Relaxed structures: Cs2Y2S3Te

One point defect at a time was put into Cs2Y2S3Te: S vacancy (site 1 of 3); Y vacancy (next to 6 S); Cs interstitial. The perfect cell has 32 atoms. Its lattice was held, and the atoms relaxed.

Cs2Y2S3Te (P3m1), relaxed in PBEsol (our DFT code):
{"group": "P3m1", "cell": {"a": 4.125, "c": 16.305}, "sites": [["Cs", "1a", 0, 0, 0.0003], ["Cs", "1b", "1/3", "2/3", 0.5217], ["S", "1a", 0, 0, 0.6743], ["S", "1b", "1/3", "2/3", 0.1535], ["S", "1b", "1/3", "2/3", 0.8485], ["Te", "1a", 0, 0, 0.3524], ["Y", "1c", "2/3", "1/3", 0.2383], ["Y", "1c", "2/3", "1/3", 0.7612]]}

Cs2Y2S3Te (P3m1), relaxed in SG4 (VASP):
{"group": "P3m1", "cell": {"a": 4.119, "c": 16.336}, "sites": [["Cs", "1a", 0, 0, 0.0002], ["Cs", "1b", "1/3", "2/3", 0.5216], ["S", "1a", 0, 0, 0.6745], ["S", "1b", "1/3", "2/3", 0.1537], ["S", "1b", "1/3", "2/3", 0.8483], ["Te", "1a", 0, 0, 0.3524], ["Y", "1c", "2/3", "1/3", 0.2383], ["Y", "1c", "2/3", "1/3", 0.7612]]}

Cs2Y2S3Te (P3m1), relaxed in r2SCAN+D3(BJ)-ATM (our DFT code):
{"group": "P3m1", "cell": {"a": 4.163, "c": 16.521}, "sites": [["Cs", "1a", 0, 0, 0.0004], ["Cs", "1b", "1/3", "2/3", 0.5217], ["S", "1a", 0, 0, 0.6749], ["S", "1b", "1/3", "2/3", 0.154], ["S", "1b", "1/3", "2/3", 0.8479], ["Te", "1a", 0, 0, 0.3515], ["Y", "1c", "2/3", "1/3", 0.2387], ["Y", "1c", "2/3", "1/3", 0.7612]]}

Cs2Y2S3Te (P3m1), relaxed in HSE12 (our DFT code):
{"group": "P3m1", "cell": {"a": 4.18, "c": 16.508}, "sites": [["Cs", "1a", 0, 0, 0.0002], ["Cs", "1b", "1/3", "2/3", 0.5215], ["S", "1a", 0, 0, 0.6754], ["S", "1b", "1/3", "2/3", 0.1546], ["S", "1b", "1/3", "2/3", 0.8474], ["Te", "1a", 0, 0, 0.3511], ["Y", "1c", "2/3", "1/3", 0.2388], ["Y", "1c", "2/3", "1/3", 0.7611]]}

A neutral S vacancy (site 1 of 3) in Cs2Y2S3Te (P3m1), 32-atom cell, spin-polarized, relaxed in r2SCAN (our DFT code):
{"group": "P3m1", "cell": {"a": 8.369, "c": 16.585}, "sites": [["Cs", "1a", 0, 0, 0.0001], ["Cs", "1c", "2/3", "1/3", 0.4779], ["Cs", "3d", 0.0014, 0.5007, 0.9993], ["Cs", "3d", 0.1666, 0.3331, 0.4779], ["S", "1c", "2/3", "1/3", 0.1522], ["S", "1c", "2/3", "1/3", 0.8459], ["S", "3d", 0.1656, 0.3312, 0.1542], ["S", "3d", 0.1667, 0.3333, 0.8456], ["S", "3d", 0.5002, 0.0004, 0.3247], ["Te", "1a", 0, 0, 0.6489], ["Te", "3d", 0.5, 0, 0.6489], ["Y", "1b", "1/3", "2/3", 0.2395], ["Y", "1b", "1/3", "2/3", 0.7611], ["Y", "3d", 0.3334, 0.1667, 0.7612], ["Y", "3d", 0.3374, 0.1687, 0.2376]]}

A neutral S vacancy (site 1 of 3) in Cs2Y2S3Te (P3m1), 32-atom cell, spin-polarized, relaxed in PBEsol (our DFT code):
{"group": "P3m1", "cell": {"a": 8.25, "c": 16.305}, "sites": [["Cs", "1a", 0, 0, 0.9997], ["Cs", "1c", "2/3", "1/3", 0.4785], ["Cs", "3d", 0.0026, 0.5013, 0.9981], ["Cs", "3d", 0.167, 0.334, 0.4793], ["S", "1c", "2/3", "1/3", 0.1498], ["S", "1c", "2/3", "1/3", 0.8471], ["S", "3d", 0.1646, 0.3291, 0.1545], ["S", "3d", 0.1666, 0.3332, 0.8467], ["S", "3d", 0.5007, 0.0015, 0.326], ["Te", "1a", 0, 0, 0.6472], ["Te", "3d", 0.5, 0.0001, 0.6474], ["Y", "1b", "1/3", "2/3", 0.2396], ["Y", "1b", "1/3", "2/3", 0.7615], ["Y", "3d", 0.3334, 0.1667, 0.7616], ["Y", "3d", 0.3436, 0.1718, 0.2364]]}

A neutral S vacancy (site 1 of 3) in Cs2Y2S3Te (P3m1), 32-atom cell, spin-polarized, relaxed in r2SCAN+D3(BJ)-ATM (our DFT code):
{"group": "P3m1", "cell": {"a": 8.326, "c": 16.521}, "sites": [["Cs", "1a", 0, 0, 0], ["Cs", "1c", "2/3", "1/3", 0.478], ["Cs", "3d", 0.0012, 0.5006, 0.9995], ["Cs", "3d", 0.166, 0.3319, 0.4775], ["S", "1c", "2/3", "1/3", 0.1521], ["S", "1c", "2/3", "1/3", 0.8463], ["S", "3d", 0.1657, 0.3315, 0.1536], ["S", "3d", 0.1667, 0.3333, 0.846], ["S", "3d", 0.5001, 0.0002, 0.3254], ["Te", "1a", 0, 0, 0.6485], ["Te", "3d", 0.0001, 0.5001, 0.6483], ["Y", "1b", "1/3", "2/3", 0.2395], ["Y", "1b", "1/3", "2/3", 0.7612], ["Y", "3d", 0.3335, 0.1668, 0.7612], ["Y", "3d", 0.3365, 0.1682, 0.2379]]}

A neutral Y vacancy (next to 6 S) in Cs2Y2S3Te (P3m1), 32-atom cell, spin-polarized, relaxed in r2SCAN (our DFT code):
{"group": "P3m1", "cell": {"a": 8.369, "c": 16.585}, "sites": [["Cs", "1b", "1/3", "2/3", 0.491], ["Cs", "1c", "2/3", "1/3", 0.0017], ["Cs", "3d", 0.1622, 0.3244, 0.0095], ["Cs", "3d", 0.3276, 0.1638, 0.4648], ["S", "1b", "1/3", "2/3", 0.1457], ["S", "1b", "1/3", "2/3", 0.8448], ["S", "1c", "2/3", "1/3", 0.3257], ["S", "3d", 0.1933, 0.3866, 0.3295], ["S", "3d", 0.3352, 0.1676, 0.8447], ["S", "3d", 0.3512, 0.1756, 0.1505], ["Te", "1c", "2/3", "1/3", 0.6461], ["Te", "3d", 0.1633, 0.3266, 0.65], ["Y", "1a", 0, 0, 0.7677], ["Y", "3d", 0.0005, 0.5002, 0.7644], ["Y", "3d", 0.5031, 0.0061, 0.2324]]}

A neutral Y vacancy (next to 6 S) in Cs2Y2S3Te (P3m1), 32-atom cell, spin-polarized, relaxed in PBEsol (our DFT code) (doubtful):
{"group": "P3m1", "cell": {"a": 8.25, "c": 16.305}, "sites": [["Cs", "1b", "1/3", "2/3", 0.4799], ["Cs", "1c", "2/3", "1/3", 0.9995], ["Cs", "3d", 0.163, 0.3259, 0.011], ["Cs", "3d", 0.3258, 0.1629, 0.4648], ["S", "1b", "1/3", "2/3", 0.1473], ["S", "1b", "1/3", "2/3", 0.8465], ["S", "1c", "2/3", "1/3", 0.3283], ["S", "3d", 0.1823, 0.3647, 0.3278], ["S", "3d", 0.3339, 0.167, 0.8455], ["S", "3d", 0.3598, 0.1799, 0.1492], ["Te", "1c", "2/3", "1/3", 0.6454], ["Te", "3d", 0.1647, 0.3295, 0.6477], ["Y", "1a", 0, 0, 0.767], ["Y", "3d", 0.0008, 0.5004, 0.7652], ["Y", "3d", 0.5002, 0.0005, 0.2377]]}

A neutral Y vacancy (next to 6 S) in Cs2Y2S3Te (P3m1), 32-atom cell, spin-polarized, relaxed in r2SCAN+D3(BJ)-ATM (our DFT code) (doubtful):
{"group": "P3m1", "cell": {"a": 8.326, "c": 16.521}, "sites": [["Cs", "1b", "1/3", "2/3", 0.4895], ["Cs", "1c", "2/3", "1/3", 0.0018], ["Cs", "3d", 0.1623, 0.3246, 0.009], ["Cs", "3d", 0.3273, 0.1637, 0.4653], ["S", "1b", "1/3", "2/3", 0.1456], ["S", "1b", "1/3", "2/3", 0.8455], ["S", "1c", "2/3", "1/3", 0.3262], ["S", "3d", 0.1912, 0.3824, 0.3293], ["S", "3d", 0.3351, 0.1675, 0.8453], ["S", "3d", 0.3496, 0.1748, 0.1505], ["Te", "1c", "2/3", "1/3", 0.6457], ["Te", "3d", 0.1635, 0.3271, 0.6495], ["Y", "1a", 0, 0, 0.7676], ["Y", "3d", 0.0005, 0.5002, 0.7645], ["Y", "3d", 0.5027, 0.0055, 0.2329]]}

A neutral Cs interstitial in Cs2Y2S3Te (P3m1), 32-atom cell, relaxed in r2SCAN (our DFT code):
{"group": "P3", "cell": {"a": 8.369, "c": 16.585}, "sites": [["Cs", "1a", 0, 0, 0.4798], ["Cs", "1b", "1/3", "2/3", 0.4716], ["Cs", "1c", "2/3", "1/3", 0.0022], ["Cs", "3d", 0.1656, 0.3318, 0.0028], ["Cs", "3d", 0.4305, 0.1021, 0.4872], ["S", "1b", "1/3", "2/3", 0.1549], ["S", "1b", "1/3", "2/3", 0.8507], ["S", "1c", "2/3", "1/3", 0.323], ["S", "3d", 0.1612, 0.829, 0.3298], ["S", "3d", 0.3302, 0.1671, 0.8488], ["S", "3d", 0.3323, 0.166, 0.1548], ["Te", "1c", "2/3", "1/3", 0.6627], ["Te", "3d", 0.1543, 0.8187, 0.6492], ["Y", "1a", 0, 0, 0.2389], ["Y", "1a", 0, 0, 0.7638], ["Y", "3d", 0.0006, 0.5009, 0.2391], ["Y", "3d", 0.0032, 0.4977, 0.768]]}

A neutral Cs interstitial in Cs2Y2S3Te (P3m1), 32-atom cell, relaxed in PBEsol (our DFT code):
{"group": "P3", "cell": {"a": 8.25, "c": 16.305}, "sites": [["Cs", "1a", 0, 0, 0.4797], ["Cs", "1b", "1/3", "2/3", 0.4714], ["Cs", "1c", "2/3", "1/3", 0.0022], ["Cs", "3d", 0.1651, 0.3314, 0.0029], ["Cs", "3d", 0.4305, 0.1024, 0.4873], ["S", "1b", "1/3", "2/3", 0.1536], ["S", "1b", "1/3", "2/3", 0.8523], ["S", "1c", "2/3", "1/3", 0.3235], ["S", "3d", 0.1611, 0.8287, 0.3309], ["S", "3d", 0.3299, 0.1675, 0.8498], ["S", "3d", 0.3323, 0.1662, 0.1538], ["Te", "1c", "2/3", "1/3", 0.6621], ["Te", "3d", 0.153, 0.8169, 0.6475], ["Y", "1a", 0, 0, 0.239], ["Y", "1a", 0, 0, 0.7637], ["Y", "3d", 0.0008, 0.5008, 0.239], ["Y", "3d", 0.0035, 0.4974, 0.7686]]}

A neutral Cs interstitial in Cs2Y2S3Te (P3m1), 32-atom cell, relaxed in SG4 (VASP):
{"group": "P3", "cell": {"a": 8.238, "c": 16.336}, "sites": [["Cs", "1a", 0, 0, 0.4789], ["Cs", "1b", "1/3", "2/3", 0.4702], ["Cs", "1c", "2/3", "1/3", 0.002], ["Cs", "3d", 0.1651, 0.3314, 0.0028], ["Cs", "3d", 0.4308, 0.102, 0.4883], ["S", "1b", "1/3", "2/3", 0.1539], ["S", "1b", "1/3", "2/3", 0.8522], ["S", "1c", "2/3", "1/3", 0.3239], ["S", "3d", 0.1612, 0.829, 0.3307], ["S", "3d", 0.3296, 0.1678, 0.8495], ["S", "3d", 0.3325, 0.1664, 0.154], ["Te", "1c", "2/3", "1/3", 0.6624], ["Te", "3d", 0.1518, 0.8154, 0.6471], ["Y", "1a", 0, 0, 0.2389], ["Y", "1a", 0, 0, 0.7632], ["Y", "3d", 0.0006, 0.5005, 0.2393], ["Y", "3d", 0.0037, 0.4969, 0.7686]]}

A neutral Cs interstitial in Cs2Y2S3Te (P3m1), 32-atom cell, relaxed in r2SCAN+D3(BJ)-ATM (our DFT code):
{"group": "P3", "cell": {"a": 8.326, "c": 16.521}, "sites": [["Cs", "1a", 0, 0, 0.48], ["Cs", "1b", "1/3", "2/3", 0.4723], ["Cs", "1c", "2/3", "1/3", 0.0021], ["Cs", "3d", 0.1654, 0.3317, 0.0028], ["Cs", "3d", 0.4305, 0.1023, 0.4869], ["S", "1b", "1/3", "2/3", 0.1544], ["S", "1b", "1/3", "2/3", 0.8513], ["S", "1c", "2/3", "1/3", 0.3231], ["S", "3d", 0.1607, 0.8284, 0.3303], ["S", "3d", 0.3301, 0.1672, 0.8493], ["S", "3d", 0.3323, 0.166, 0.1544], ["Te", "1c", "2/3", "1/3", 0.6624], ["Te", "3d", 0.1539, 0.8183, 0.6487], ["Y", "1a", 0, 0, 0.239], ["Y", "1a", 0, 0, 0.7637], ["Y", "3d", 0.0007, 0.5007, 0.239], ["Y", "3d", 0.0033, 0.4975, 0.7681]]}

A neutral Cs interstitial in Cs2Y2S3Te (P3m1), 32-atom cell, relaxed in HSE06 (our DFT code):
{"group": "P3", "cell": {"a": 8.367, "c": 16.523}, "sites": [["Cs", "1a", 0, 0, 0.4795], ["Cs", "1b", "1/3", "2/3", 0.4703], ["Cs", "1c", "2/3", "1/3", 0.0019], ["Cs", "3d", 0.1656, 0.3318, 0.0026], ["Cs", "3d", 0.4304, 0.1014, 0.4884], ["S", "1b", "1/3", "2/3", 0.1553], ["S", "1b", "1/3", "2/3", 0.8504], ["S", "1c", "2/3", "1/3", 0.3238], ["S", "3d", 0.162, 0.8298, 0.3298], ["S", "3d", 0.33, 0.1672, 0.8484], ["S", "3d", 0.3325, 0.166, 0.1551], ["Te", "1c", "2/3", "1/3", 0.6627], ["Te", "3d", 0.1536, 0.8177, 0.6487], ["Y", "1a", 0, 0, 0.2389], ["Y", "1a", 0, 0, 0.7633], ["Y", "3d", 0.0004, 0.5009, 0.2393], ["Y", "3d", 0.0033, 0.4975, 0.7679]]}
